Crystal record: KTlAl2Cl8 (Cmmm)

This crystal was derived from KAlF4 (P4/mbm) by replacing 50% of the K by Rb in an ordered pattern, then replacing Rb by Tl, then replacing F by Cl.

The geometry is from PBEsol (GPAW, 600 eV cutoff) under symmetry constraints. Single-point runs followed with the hybrid HSE06 (VASP). Values from the machine-learned potential PET-MAD-S 1.6 follow a separate relaxation.

Computing times, on virtual CPUs of a shared server
Method | k-points | One run
PBEsol (GPAW) | 4×4×3 | 2 min on 2 CPUs
r2SCAN (VASP) | 4×4×3 | not given
HSE06 (VASP) | 2×2×2 | not given
PET-MAD-S 1.6 | n/a | under 1 s on 1 CPU
One run is the wall time to compute the 12-atom cell from scratch, at fixed geometry with those k-points, plus any analysis of its bands, orbitals and charges, which differs between methods.

A machine-learned potential finds that this structure, once disturbed, distorts and gains at least 149 meV per atom. Spin-orbit coupling is left out of the properties listed below, though the crystal holds Tl.

data_KTlAl2Cl8
_symmetry_space_group_name_H-M 'Cmmm'
_symmetry_Int_Tables_number 65
_cell_length_a 8.966
_cell_length_b 8.969
_cell_length_c 7.615
_cell_angle_alpha 90
_cell_angle_beta 90
_cell_angle_gamma 90
loop_
_atom_site_label
_atom_site_fract_x
_atom_site_fract_y
_atom_site_fract_z
Cl1 0 0.1746 0
Cl2 0.3253 0 0
Cl3 0.25 0.25 0.2987
Al1 0.25 0.25 0
Tl1 0 0 0.5
K1 0 0.5 0.5

At 0 K, PBEsol finds it unstable, with imaginary vibration at the zone centre (down to 62i cm⁻¹).

Property | Method and value
Band gap (eV) | PBEsol gives 3.71, HSE06 gives 5.06
Formation energy (eV/atom) | PBEsol gives −1.484, PET-MAD-S 1.6 gives −1.684
Volume per atom (Å³) | PBEsol gives 25.52, PET-MAD-S 1.6 gives 26.00
Harmonic-mean electron mass (m_e) | PBEsol gives 0.614

In PBEsol the gap is nearly direct; the valence edge is mainly Cl p; the conduction edge is mainly Al s and Cl p. RPBE in the program VASP disagrees on the volume per atom, giving 28.82 Å³.